Relaxed structures: TaW5Mo3

One point defect at a time was put into TaW5Mo3: Mo vacancy (site 1 of 4); Mo vacancy (site 3 of 4); W-on-Mo antisite (site 4 of 4). The perfect cell has 36 atoms. Its lattice was held, and the atoms relaxed.

TaW5Mo3 (P-1), relaxed in r2SCAN:
{"group": "P-1", "cell": {"a": 5.265, "b": 7.095, "c": 8.26, "alpha": 105.05, "beta": 100.13, "gamma": 97.61}, "sites": [["Mo", "1a", 0, 0, 0], ["Mo", "1f", 0.5, 0, 0.5], ["Mo", "2i", 0.1661, 0.6671, 0.5013], ["Mo", "2i", 0.3352, 0.3315, 0], ["Ta", "2i", 0.1645, 0.6651, 0.1669], ["W", "2i", 0.0008, 0.0024, 0.3347], ["W", "2i", 0.1705, 0.6703, 0.8306], ["W", "2i", 0.3301, 0.3323, 0.6647], ["W", "2i", 0.3334, 0.3341, 0.3338], ["W", "2i", 0.4989, 0.9997, 0.8328]]}

TaW5Mo3 (P-1), relaxed in PBEsol:
{"group": "P-1", "cell": {"a": 5.234, "b": 7.06, "c": 8.212, "alpha": 105.11, "beta": 100.07, "gamma": 97.57}, "sites": [["Mo", "1a", 0, 0, 0], ["Mo", "1f", 0.5, 0, 0.5], ["Mo", "2i", 0.166, 0.6671, 0.5012], ["Mo", "2i", 0.3349, 0.3317, 0], ["Ta", "2i", 0.1648, 0.6653, 0.167], ["W", "2i", 0.0008, 0.0022, 0.3346], ["W", "2i", 0.1703, 0.67, 0.8308], ["W", "2i", 0.3305, 0.3324, 0.6649], ["W", "2i", 0.3335, 0.334, 0.3338], ["W", "2i", 0.499, 0.9998, 0.8328]]}

A neutral Mo vacancy (site 1 of 4) in TaW5Mo3 (P-1), 36-atom cell, relaxed in r2SCAN:
{"group": "P-1", "cell": {"a": 8.256, "b": 8.981, "c": 9.378, "alpha": 61.47, "beta": 73.01, "gamma": 89.92}, "sites": [["Mo", "1c", 0, 0.5, 0], ["Mo", "1f", 0.5, 0, 0.5], ["Mo", "1h", 0.5, 0.5, 0.5], ["Mo", "2i", 0.1662, 0.4976, 0.5019], ["Mo", "2i", 0.1665, 0.0003, 0.503], ["Mo", "2i", 0.3338, 0.5009, 0.9992], ["Mo", "2i", 0.3339, 0.9999, 0.9967], ["Ta", "2i", 0.1682, 0.1655, 0.1651], ["Ta", "2i", 0.3297, 0.8335, 0.3331], ["W", "2i", 0.0007, 0.6656, 0.6656], ["W", "2i", 0.0071, 0.1691, 0.6674], ["W", "2i", 0.1633, 0.3332, 0.8318], ["W", "2i", 0.1657, 0.8339, 0.8347], ["W", "2i", 0.1665, 0.6689, 0.1659], ["W", "2i", 0.3316, 0.1658, 0.6695], ["W", "2i", 0.3328, 0.3343, 0.3319], ["W", "2i", 0.3338, 0.6655, 0.6682], ["W", "2i", 0.4941, 0.8308, 0.835], ["W", "2i", 0.4971, 0.3351, 0.8337]]}

A neutral Mo vacancy (site 1 of 4) in TaW5Mo3 (P-1), 36-atom cell, relaxed in PBEsol:
{"group": "P-1", "cell": {"a": 8.216, "b": 8.933, "c": 9.326, "alpha": 61.41, "beta": 72.96, "gamma": 89.92}, "sites": [["Mo", "1c", 0, 0.5, 0], ["Mo", "1f", 0.5, 0, 0.5], ["Mo", "1h", 0.5, 0.5, 0.5], ["Mo", "2i", 0.1662, 0.4977, 0.5018], ["Mo", "2i", 0.1667, 0.0003, 0.5028], ["Mo", "2i", 0.3333, 0.9998, 0.997], ["Mo", "2i", 0.3338, 0.5006, 0.9996], ["Ta", "2i", 0.1678, 0.1655, 0.1651], ["Ta", "2i", 0.3301, 0.8334, 0.3331], ["W", "2i", 0.0002, 0.6659, 0.6654], ["W", "2i", 0.0065, 0.1687, 0.6676], ["W", "2i", 0.1634, 0.3332, 0.8321], ["W", "2i", 0.1657, 0.8338, 0.8347], ["W", "2i", 0.1665, 0.6688, 0.1659], ["W", "2i", 0.3318, 0.166, 0.6692], ["W", "2i", 0.3332, 0.3342, 0.332], ["W", "2i", 0.3333, 0.6654, 0.6685], ["W", "2i", 0.4945, 0.831, 0.8348], ["W", "2i", 0.4972, 0.3349, 0.8336]]}

A neutral Mo vacancy (site 3 of 4) in TaW5Mo3 (P-1), 36-atom cell, relaxed in r2SCAN:
35
Lattice="-4.3306 -7.0288 0.0058 3.8113 -2.356 7.783 -6.1988 7.0378 -0.0034" pbc="T T T"
Mo -6.716 -2.327 0.005
Mo -1.464 -2.332 0.007
Mo -5.262 -0.006 0.002
Mo -9.078 2.345 0.01
W -8.138 -0.379 1.3
W -2.878 -0.407 1.302
W -6.715 1.917 1.311
W -1.458 1.91 1.33
Ta -5.262 4.293 1.292
Ta -4.35 -2.778 1.387
W -3.373 -5.446 2.605
W -7.158 -3.112 2.619
W -1.913 -3.124 2.625
W -5.749 -0.761 2.621
W -0.475 -0.759 2.604
W -4.301 1.582 2.597
Mo 0.459 -3.522 3.902
Mo -8.616 -1.175 3.897
Mo -3.347 -1.157 3.891
Mo -7.184 1.178 3.881
Mo -1.912 1.174 3.879
W -2.449 -3.918 5.167
W -6.219 -1.608 5.16
W -0.973 -1.592 5.178
W -4.814 0.77 5.177
W 0.451 0.791 5.161
W -3.322 3.115 5.171
W -5.255 -4.25 6.44
Ta -1.456 -6.629 6.495
W 0.001 -4.274 6.466
W -3.85 -1.961 6.457
W 1.417 -1.957 6.481
Ta -2.383 0.408 6.48
Mo -6.716 -2.349 7.771
Mo 0.001 -0.023 7.781

A neutral Mo vacancy (site 3 of 4) in TaW5Mo3 (P-1), 36-atom cell, relaxed in PBEsol:
35
Lattice="-4.3079 -6.9965 0.0042 3.7938 -2.345 7.7398 -6.1606 7.002 -0.009" pbc="T T T"
Mo -6.676 -2.319 0
Mo -1.454 -2.322 0.006
Mo -5.234 -0.006 0.001
Mo -9.026 2.332 0.005
W -8.09 -0.376 1.288
W -2.861 -0.407 1.292
W -6.672 1.911 1.297
W -1.447 1.902 1.319
Ta -5.224 4.272 1.279
Ta -4.324 -2.764 1.375
W -3.354 -5.423 2.589
W -7.118 -3.1 2.596
W -1.901 -3.111 2.606
W -5.715 -0.761 2.6
W -0.471 -0.758 2.587
W -4.273 1.571 2.579
Mo -0.979 -5.832 3.862
Mo 0.458 -3.506 3.879
Mo -3.328 -1.157 3.866
Mo -1.895 1.171 3.856
Mo -4.256 5.822 3.864
W -2.431 -3.9 5.138
W -6.179 -1.601 5.127
W -0.965 -1.584 5.147
W -4.779 0.765 5.144
W 0.455 0.784 5.132
W -3.301 3.1 5.138
W -0.002 -4.258 6.432
W -5.222 -4.236 6.399
W -3.824 -1.952 6.419
W 1.411 -1.952 6.445
Ta -2.366 0.403 6.438
Ta -1.446 -6.605 6.455
Mo -6.673 -2.343 7.72
Mo 0.005 -0.025 7.734

A neutral W-on-Mo antisite (site 4 of 4) in TaW5Mo3 (P-1), 36-atom cell, relaxed in r2SCAN:
36
Lattice="-4.3306 -7.0288 0.0058 3.8113 -2.356 7.783 -6.1988 7.0378 -0.0034" pbc="T T T"
Mo -6.72 -2.327 0.004
Mo -1.457 -2.329 0.002
Mo -5.264 0.004 0.001
Mo -9.074 2.339 0
Mo -6.198 7.037 -0.003
Ta -4.327 -2.744 1.303
W -8.134 -0.382 1.304
W -2.87 -0.388 1.302
W -6.714 1.928 1.316
W -1.448 1.921 1.318
Ta -5.266 4.294 1.3
W -3.37 -5.465 2.601
W -7.181 -3.12 2.611
W -1.915 -3.124 2.613
W -5.75 -0.766 2.607
W -0.485 -0.769 2.606
W -4.307 1.568 2.599
Mo -4.808 -3.517 3.905
Mo 0.456 -3.521 3.905
Mo -3.36 -1.174 3.892
Mo -7.175 1.175 3.881
Mo -1.911 1.17 3.88
Mo -4.292 5.86 3.888
W -2.411 -3.915 5.187
W -6.233 -1.578 5.18
W -0.969 -1.58 5.181
W -4.805 0.777 5.173
W 0.462 0.773 5.171
W -3.345 3.118 5.183
Ta -1.457 -6.636 6.489
W -5.266 -4.272 6.47
W -0.001 -4.274 6.466
W -3.85 -1.959 6.483
W 1.419 -1.965 6.481
Ta -2.396 0.398 6.481
W 0.007 -0.023 7.781

A neutral W-on-Mo antisite (site 4 of 4) in TaW5Mo3 (P-1), 36-atom cell, relaxed in PBEsol:
36
Lattice="-4.3079 -6.9965 0.0042 3.7938 -2.345 7.7398 -6.1606 7.002 -0.009" pbc="T T T"
Mo -6.68 -2.318 -0.001
Mo -1.447 -2.32 0.001
Mo -5.234 0.002 -0.003
Mo -9.023 2.326 -0.006
W -3.784 2.322 -0.005
Mo -6.159 7.002 -0.009
Ta -4.301 -2.732 1.293
W -8.087 -0.384 1.29
W -2.853 -0.388 1.292
W -6.673 1.918 1.302
W -1.437 1.913 1.307
Ta -5.232 4.273 1.288
W -3.35 -5.441 2.585
W -7.14 -3.108 2.591
W -1.906 -3.11 2.595
W -5.714 -0.767 2.587
W -0.481 -0.767 2.59
W -4.279 1.557 2.581
Mo -4.779 -3.502 3.878
Mo 0.455 -3.504 3.882
Mo -3.338 -1.171 3.867
Mo -7.13 1.166 3.854
Mo -1.896 1.163 3.857
Mo -4.263 5.83 3.86
W -6.194 -1.572 5.146
W -4.772 0.771 5.141
W 0.466 0.769 5.142
W -3.322 3.102 5.149
W -2.396 -3.896 5.156
W -0.961 -1.572 5.15
Ta -1.447 -6.607 6.45
W -5.234 -4.256 6.43
W 0 -4.258 6.431
W -3.823 -1.952 6.442
W 1.415 -1.956 6.444
Ta -2.379 0.393 6.44
